Relaxed structures: HfSn3Se8

In HfSn3Se8, one Se atom in 16 (site 3 of 4) was replaced by S or Te. All runs used one cell of 24 atoms, in which the atoms and the lattice relaxed.

S substituting for Se (site 3 of 4) in HfSn3Se8 (P2/m), 1 in 16, relaxed in PBE+D3(BJ) (VASP):
24
Lattice="-6.0319 3.7917 -0.0602 6.0319 3.7917 0.0602 -0.1269 -3.7917 -13.238" pbc="T T T"
Hf -0.118 0 -13.233
Se -1.687 -1.896 -12.187
Se -1.687 1.896 -12.187
Se -4.537 0 -11.157
Se 1.504 0 -11.074
Sn -0.055 -1.904 -9.936
Sn -0.055 1.904 -9.936
Se -1.655 0 -8.843
Se -1.661 3.792 -8.829
Se -4.486 1.882 -7.754
Se 1.545 1.909 -7.694
Sn -0.059 0 -6.619
Sn -0.071 3.792 -6.584
Se -1.67 1.885 -5.511
Se 4.362 1.907 -5.451
Se 1.553 0 -4.405
S 1.387 3.792 -4.406
Sn -0.042 1.913 -3.304
Sn -0.042 5.671 -3.304
Se -1.611 3.792 -2.159
Se 4.416 3.792 -2.114
Se 1.579 1.901 -1.07
Se 1.579 5.682 -1.07
Hf -0.013 0 -0.029

Te substituting for Se (site 3 of 4) in HfSn3Se8 (P2/m), 1 in 16, relaxed in PBE+D3(BJ) (VASP):
24
Lattice="-6.0564 3.8198 -0.0725 6.0564 3.8198 0.0725 -0.1539 -3.8198 -13.3579" pbc="T T T"
Hf -6.169 0 -13.374
Se -1.725 -1.913 -12.296
Se -1.725 1.913 -12.296
Se -4.588 0 -11.224
Se 1.442 0 -11.192
Sn -0.117 -1.897 -10.046
Sn -0.117 1.897 -10.046
Se -1.708 0 -8.905
Se -1.691 3.82 -8.926
Se -4.547 1.936 -7.902
Se 1.509 1.884 -7.829
Sn -0.092 0 -6.684
Sn -0.054 3.82 -6.738
Se -1.676 1.933 -5.587
Se 4.38 1.887 -5.514
Se 1.499 0 -4.452
Te 1.756 3.82 -4.432
Sn -0.094 1.891 -3.314
Sn -0.094 5.748 -3.314
Se -1.637 3.82 -2.157
Se 4.448 3.82 -2.063
Se 1.555 1.905 -1.034
Se 1.555 5.735 -1.034
Hf -0.009 3.82 -0.008
